Crystal record: CaScTaPt2 (I-4m2)

This crystal was modelled from CaScTaIr2 (I-4m2) by replacing Ir by Pt.

Our DFT code relaxed the cell in r2SCAN, with our DFT code's soft PAW datasets, plane waves to 500 eV, Gaussian smearing of 0.1 eV. A copy was also relaxed with the hybrid HSE06 (our DFT code).

Computing times, on virtual CPUs of a shared AMD EPYC server
Method | k-points | One run
r2SCAN (our DFT code) | 9×9×9 | 53 s on 1 CPU
rSCAN (VASP) | 9×9×9 | not given
HISS (our DFT code) | 9×9×9 | 61 s on 8 CPUs
HSE06 (our DFT code) | 9×9×9 | 67 s on 8 CPUs
One run is the wall time to compute the 5-atom cell from scratch, at fixed geometry with those k-points, plus any analysis of its bands, orbitals and charges, which differs between methods.

The plasma energy is the unscreened one, from the bands' slopes on the Fermi surface, which was sampled on a fine grid of its own, and not on the k-mesh. It is not the plasmon's energy, which is shifted by transitions between bands. Among metals that have been measured, Drude fits to optical data mostly come within 10% of such values for simple and noble metals. They are up to about 40% lower for transition metals and their compounds, and lower still for strongly correlated ones. The mean over directions is a root mean square. Spin-orbit coupling can matter with Pt and Ta: in tests on metals with 5d elements, it lowered the plasma energy by 5% typically and 17% at most. The resistivity is only the part that phonons cause in a perfect, ordered crystal, by the Boltzmann equation with harmonic phonons and no thermal expansion. In tests, half of 74 compounds measured 1.1 to 2 times r2SCAN's value, or 1.2 to 2.1 times PBEsol's, in part from their defects. A quarter measured more, carbides often several times as much, and a few about a third less than was computed. Spin-orbit coupling is left out, and can matter with Pt or Ta: in tests with Ta, W, Re, Ir and Pt, leaving it out put the resistivity 4 to 36% low. The mean over directions is the inverse of the mean conductivity, and is near a polycrystal's value. HSE06 tends to make a metal's bands too wide and its moments too large, so a GGA is often nearer to measurement.

The crystal is tetragonal (I-4m2). Its primitive cell in POSCAR format:
CaScTaPt2
1.0
-4.52 0 0
0 4.52 0
2.26 -2.26 -5.2777
Ca Sc Ta Pt
1 1 1 2
Direct
0 0 0
0.25 0.75 0.5
0.75 0.25 0.5
0.6241 0.6241 0.2482
0.3759 0.3759 0.7518

At 0 K, r2SCAN finds no imaginary vibration in a supercell of 135 atoms.

Property | Method and value
Formation energy (eV/atom) | r2SCAN gives −0.819, HSE06 gives −0.821
Volume per atom (Å³) | r2SCAN gives 21.56, HSE06 gives 21.56
Resistivity from phonons at 300 K (mean over directions), in μΩ cm | r2SCAN gives 31.6
Drude plasma energy (mean over directions), in eV | r2SCAN gives 2.85

It has no band gap in r2SCAN. It has none in HISS or HSE06 either.